Ta6CN5 (P2/m)

This crystal was derived from Nb6CN5 (P2/m; itself made from NbN by substitution) by replacing Nb by Ta.

Structure relaxed by PBEsol in the program Quantum ESPRESSO. Relaxed separately: the machine-learned potential PET-OMAD-S.

Computing times, on virtual CPUs of a shared server
Method | k-points | One run
PBEsol (Quantum ESPRESSO) | 6×9×4 | 3.2 min on 8 CPUs
PET-OMAD-S | n/a | under 1 s on 1 CPU
One run is the wall time to compute the 12-atom cell from scratch, at fixed geometry with those k-points, plus any analysis of its bands, orbitals and charges, which differs between methods.

A machine-learned potential finds that this structure, once disturbed, distorts and gains at least 54 meV per atom. The density of states is a broadened average over interpolated bands, and can be 20% or more from the value at the Fermi level itself. The formation energy's elemental references include diamond-cubic C.

Property | Method and value
Formation energy (eV/atom) | PBEsol gives −1.026, PET-OMAD-S gives −1.043
Volume per atom (Å³) | PBEsol gives 10.57, PET-OMAD-S gives 10.56
Bulk modulus (GPa) | PET-OMAD-S gives 316
Density of states within 0.4 eV of E_F (states/eV per atom) | PBEsol gives 0.38

It has no band gap in PBEsol, and the states at the Fermi level are mainly Ta d.

At 0 K, PET-OMAD-S finds it unstable, with imaginary vibration at the zone centre (down to 178i cm⁻¹).

The crystal is monoclinic (P2/m). Its primitive cell in extended XYZ format, in Å:
12
Lattice="5.3664 0 0.0095 0 3.1154 0 0.0134 0 7.5849" pbc="T T T"
C 2.683 0 0.005
N 4.491 0 5.08
N 1.794 1.558 5.041
N 0.889 0 2.514
N 0 1.558 0
N 3.586 1.558 2.553
Ta 2.69 0 3.797
Ta 0.007 1.558 3.792
Ta 4.418 0 1.266
Ta 3.536 1.558 6.348
Ta 1.844 1.558 1.246
Ta 0.962 0 6.328